Relaxed structures: In2Ga2AlSb5

In In2Ga2AlSb5, a fraction x of the Ga atoms was replaced by B. Every composition used one cell of 20 atoms with 4 of these sites, and the atoms and the lattice relaxed.

In2Ga2AlSb5 (C2221), relaxed in PBEsol (VASP):
{"group": "C222_1", "cell": {"a": 6.29, "b": 31.445, "c": 6.29}, "sites": [["Al", "4b", 0, 0.0478, 0.25], ["Ga", "4b", 0, 0.2503, 0.25], ["Ga", "4b", 0, 0.4524, 0.25], ["In", "4b", 0, 0.1492, 0.75], ["In", "4b", 0, 0.3512, 0.75], ["Sb", "4a", 0.2479, 0.5, 0.5], ["Sb", "8c", 0.2493, 0.405, 0.0021], ["Sb", "8c", 0.2498, 0.2029, 0.0011]]}

In4Ga3BAl2Sb10 (C2), relaxed in PBEsol (VASP):
{"group": "C2", "cell": {"a": 6.199, "b": 30.983, "c": 6.194, "beta": 90.01}, "sites": [["Al", "2a", 0, 0.6019, 0], ["Al", "2b", 0, 0.6938, 0.5], ["B", "2b", 0, 0.1025, 0.5], ["Ga", "2a", 0, 0.1926, 0], ["Ga", "2a", 0, 0.3991, 0], ["Ga", "2b", 0, 0.9035, 0.5], ["In", "2a", 0, 0.0058, 0], ["In", "2a", 0, 0.8002, 0], ["In", "2b", 0, 0.2945, 0.5], ["In", "2b", 0, 0.5047, 0.5], ["Sb", "4c", 0.2241, 0.0607, 0.2783], ["Sb", "4c", 0.2242, 0.1441, 0.7249], ["Sb", "4c", 0.2435, 0.7418, 0.7617], ["Sb", "4c", 0.2448, 0.4497, 0.2412], ["Sb", "4c", 0.2485, 0.3529, 0.7405]]}

In2GaBAlSb5 (C2), relaxed in PBEsol (VASP):
{"group": "C2", "cell": {"a": 6.113, "b": 30.601, "c": 6.096, "beta": 90.12}, "sites": [["Al", "2a", 0, 0.3936, 0], ["Al", "2b", 0, 0.2993, 0.5], ["B", "2a", 0, 0.8022, 0], ["B", "2b", 0, 0.1004, 0.5], ["Ga", "2a", 0, 0.6034, 0], ["Ga", "2b", 0, 0.8959, 0.5], ["In", "2a", 0, 0.2005, 0], ["In", "2a", 0, 0.9993, 0], ["In", "2b", 0, 0.5042, 0.5], ["In", "2b", 0, 0.7021, 0.5], ["Sb", "4c", 0.2207, 0.7583, 0.7837], ["Sb", "4c", 0.221, 0.1447, 0.7167], ["Sb", "4c", 0.2218, 0.0591, 0.269], ["Sb", "4c", 0.2236, 0.8442, 0.2293], ["Sb", "4c", 0.2385, 0.4448, 0.2547]]}

In4GaB3Al2Sb10 (C2), relaxed in PBEsol (VASP):
{"group": "C2", "cell": {"a": 6.046, "b": 30.086, "c": 5.982, "beta": 90.05}, "sites": [["Al", "2a", 0, 0.6053, 0], ["Al", "2b", 0, 0.6972, 0.5], ["B", "2a", 0, 0.1922, 0], ["B", "2b", 0, 0.106, 0.5], ["B", "2b", 0, 0.9021, 0.5], ["Ga", "2a", 0, 0.3963, 0], ["In", "2a", 0, 0.0055, 0], ["In", "2a", 0, 0.8002, 0], ["In", "2b", 0, 0.2938, 0.5], ["In", "2b", 0, 0.4999, 0.5], ["Sb", "4c", 0.2067, 0.15, 0.7472], ["Sb", "4c", 0.2237, 0.8555, 0.2901], ["Sb", "4c", 0.2263, 0.9436, 0.7386], ["Sb", "4c", 0.2271, 0.2385, 0.206], ["Sb", "4c", 0.2343, 0.0618, 0.2836]]}

In2B2AlSb5 (C2221), relaxed in PBEsol (VASP):
{"group": "C222_1", "cell": {"a": 5.932, "b": 30.124, "c": 5.85}, "sites": [["Al", "4b", 0, 0.0472, 0.25], ["B", "4b", 0, 0.2519, 0.25], ["B", "4b", 0, 0.4561, 0.25], ["In", "4b", 0, 0.1524, 0.75], ["In", "4b", 0, 0.3527, 0.75], ["Sb", "4a", 0.2081, 0.5, 0.5], ["Sb", "8c", 0.2296, 0.4098, 0.0387], ["Sb", "8c", 0.2479, 0.2102, 0.0133]]}
